Relaxed structures: TiMoS4

Superlattices of TiMoS4 and TiMoSe4 were built with (0001) interfaces. Each has n planes of S and then n of Se, and n was varied. Each stands free: its atoms and lattice relaxed, so the two kinds of layer share one in-plane lattice. The two pure crystals are given unstrained, in the same structure.

TiMoSe2S2 (P-6m2), 2 + 2 superlattice, relaxed in PBE+D3(BJ) (VASP):
{"group": "P-6m2", "cell": {"a": 3.273, "c": 12.287}, "sites": [["Mo", "1c", "1/3", "2/3", 0], ["S", "2i", "2/3", "1/3", 0.1241], ["Se", "2h", "1/3", "2/3", 0.3642], ["Ti", "1f", "2/3", "1/3", 0.5]]}

TiMoSe2S2 (P3m1), 4 + 4 superlattice, relaxed in PBE+D3(BJ) (VASP):
{"group": "P3m1", "cell": {"a": 3.282, "c": 24.404}, "sites": [["Mo", "1c", "2/3", "1/3", 0.5053], ["Mo", "1c", "2/3", "1/3", 0.9948], ["S", "1a", 0, 0, 0.0572], ["S", "1a", 0, 0, 0.9325], ["S", "1c", "2/3", "1/3", 0.6918], ["S", "1c", "2/3", "1/3", 0.8153], ["Se", "1a", 0, 0, 0.4368], ["Se", "1a", 0, 0, 0.5738], ["Se", "1c", "2/3", "1/3", 0.1781], ["Se", "1c", "2/3", "1/3", 0.3144], ["Ti", "1a", 0, 0, 0.2462], ["Ti", "1a", 0, 0, 0.7537]]}
